Relaxed structures: TiCl4

In TiCl4, every Ti atom was replaced by Zr, Sn or Hf. Each began in the structure of TiCl4, and the atoms and the lattice relaxed within its symmetry.

TiCl4 (I-42m), relaxed in HSE06+D3 (VASP):
{"group": "I-42m", "cell": {"a": 5.539, "c": 10.577}, "sites": [["Cl", "8i", 0.2253, 0.2253, 0.8818], ["Ti", "2a", 0, 0, 0]]}

TiCl4 (I-42m), relaxed in rVV10 (our DFT code):
{"group": "I-42m", "cell": {"a": 5.276, "c": 10.228}, "sites": [["Cl", "8i", 0.2397, 0.2397, 0.8761], ["Ti", "2a", 0, 0, 0]]}

TiCl4 (I-42m), relaxed in r2SCAN+D3(BJ) (our DFT code):
{"group": "I-42m", "cell": {"a": 5.344, "c": 10.302}, "sites": [["Cl", "8i", 0.2346, 0.2346, 0.878], ["Ti", "2a", 0, 0, 0]]}

TiCl4 (I-42m), relaxed in LDA (GPAW):
{"group": "I-42m", "cell": {"a": 5.065, "c": 9.886}, "sites": [["Cl", "8i", 0.2451, 0.2451, 0.8739], ["Ti", "2a", 0, 0, 0]]}

TiCl4 (I-42m), relaxed in vdW-DF-cx (SIESTA):
{"group": "I-42m", "cell": {"a": 5.324, "c": 10.447}, "sites": [["Cl", "8i", 0.236, 0.236, 0.8792], ["Ti", "2a", 0, 0, 0]]}

ZrCl4 (I-42m), relaxed in HSE06+D3 (VASP):
{"group": "I-42m", "cell": {"a": 5.645, "c": 10.997}, "sites": [["Cl", "8i", 0.2368, 0.2368, 0.8782], ["Zr", "2a", 0, 0, 0]]}

ZrCl4 (I-42m), relaxed in rVV10 (our DFT code):
{"group": "I-42m", "cell": {"a": 5.338, "c": 10.608}, "sites": [["Cl", "8i", 0.2467, 0.2467, 0.3721], ["Zr", "2a", 0, 0, 0]]}

ZrCl4 (I-42m), relaxed in r2SCAN+D3(BJ) (our DFT code):
{"group": "I-42m", "cell": {"a": 5.418, "c": 10.691}, "sites": [["Cl", "8i", 0.2476, 0.2476, 0.8743], ["Zr", "2a", 0, 0, 0]]}

ZrCl4 (I-42m), relaxed in vdW-DF-cx (SIESTA):
{"group": "I-42m", "cell": {"a": 5.363, "c": 10.807}, "sites": [["Cl", "8i", 0.2496, 0.2496, 0.8749], ["Zr", "2a", 0, 0, 0]]}

SnCl4 (I-42m), relaxed in HSE06+D3 (VASP):
{"group": "I-42m", "cell": {"a": 5.611, "c": 10.927}, "sites": [["Cl", "8i", 0.2344, 0.2344, 0.8777], ["Sn", "2a", 0, 0, 0]]}

SnCl4 (I-42m), relaxed in rVV10 (our DFT code):
{"group": "I-42m", "cell": {"a": 5.273, "c": 10.608}, "sites": [["Cl", "8i", 0.2468, 0.2468, 0.3702], ["Sn", "2a", 0, 0, 0]]}

SnCl4 (I-42m), relaxed in r2SCAN+D3(BJ) (our DFT code):
{"group": "I-42m", "cell": {"a": 5.366, "c": 10.643}, "sites": [["Cl", "8i", 0.2453, 0.2453, 0.8733], ["Sn", "2a", 0, 0, 0]]}

SnCl4 (I-42m), relaxed in vdW-DF-cx (SIESTA):
{"group": "I-42m", "cell": {"a": 5.322, "c": 10.795}, "sites": [["Cl", "8i", 0.2489, 0.2489, 0.3715], ["Sn", "2a", 0, 0, 0]]}

HfCl4 (I-42m), relaxed in HSE06+D3 (VASP):
{"group": "I-42m", "cell": {"a": 5.642, "c": 10.943}, "sites": [["Cl", "8i", 0.2346, 0.2346, 0.8789], ["Hf", "2a", 0, 0, 0]]}

HfCl4 (I-42m), relaxed in rVV10 (our DFT code):
{"group": "I-42m", "cell": {"a": 5.334, "c": 10.585}, "sites": [["Cl", "8i", 0.2486, 0.2486, 0.3728], ["Hf", "2a", 0, 0, 0]]}

HfCl4 (I-42m), relaxed in r2SCAN+D3(BJ) (our DFT code):
{"group": "I-42m", "cell": {"a": 5.423, "c": 10.669}, "sites": [["Cl", "8i", 0.2449, 0.2449, 0.8751], ["Hf", "2a", 0, 0, 0]]}

HfCl4 (I-42m), relaxed in LDA (GPAW):
{"group": "I-42m", "cell": {"a": 5.155, "c": 10.275}, "sites": [["Cl", "8i", 0.245, 0.245, 0.3712], ["Hf", "2a", 0, 0, 0]]}

HfCl4 (I-42m), relaxed in vdW-DF-cx (SIESTA):
{"group": "I-42m", "cell": {"a": 5.38, "c": 10.789}, "sites": [["Cl", "8i", 0.2464, 0.2464, 0.8761], ["Hf", "2a", 0, 0, 0]]}

HfCl4 (I-42m), held on the lattice of TiCl4, relaxed in HSE06+D3 (VASP):
{"group": "I-42m", "cell": {"a": 5.54, "c": 10.57}, "sites": [["Cl", "8i", 0.2394, 0.2394, 0.8755], ["Hf", "2a", 0, 0, 0]]}

HfCl4 (I-42m), held on the lattice of TiCl4, relaxed in rVV10 (our DFT code):
{"group": "I-42m", "cell": {"a": 5.276, "c": 10.228}, "sites": [["Cl", "8i", 0.2445, 0.2445, 0.3702], ["Hf", "2a", 0, 0, 0]]}

HfCl4 (I-42m), held on the lattice of TiCl4, relaxed in r2SCAN+D3(BJ) (our DFT code):
{"group": "I-42m", "cell": {"a": 5.344, "c": 10.302}, "sites": [["Cl", "8i", 0.2496, 0.2496, 0.8722], ["Hf", "2a", 0, 0, 0]]}

HfCl4 (I-42m), held on the lattice of TiCl4, relaxed in vdW-DF-cx (SIESTA):
{"group": "I-42m", "cell": {"a": 5.324, "c": 10.446}, "sites": [["Cl", "8i", 0.2499, 0.2499, 0.8731], ["Hf", "2a", 0, 0, 0]]}
